Relaxed structures: TiTaC2

The Ti and Ta atoms of TiTaC2 were arranged in different patterns on the sites that they share. All patterns used one cell of 16 atoms with 8 of these sites, and the atoms and the lattice relaxed.

TiTaC2 (Imma), relaxed in PBEsol (GPAW):
{"group": "Imma", "cell": {"a": 6.192, "b": 8.765, "c": 6.184}, "sites": [["C", "4e", 0, 0.25, 0.0034], ["C", "4e", 0, 0.25, 0.4975], ["C", "8g", 0.25, 0.0014, 0.25], ["Ta", "4a", 0, 0, 0], ["Ta", "4d", 0.25, 0.25, 0.75], ["Ti", "4b", 0, 0, 0.5], ["Ti", "4c", 0.25, 0.25, 0.25]]}

TiTaC2 (Fd-3m), relaxed in PBEsol (GPAW):
{"group": "Fd-3m", "origin": 2, "cell": {"a": 8.753}, "sites": [["C", "32e", 0.0015, 0.0015, 0.2485], ["Ta", "16d", 0, 0, 0.5], ["Ti", "16c", 0, 0, 0]]}
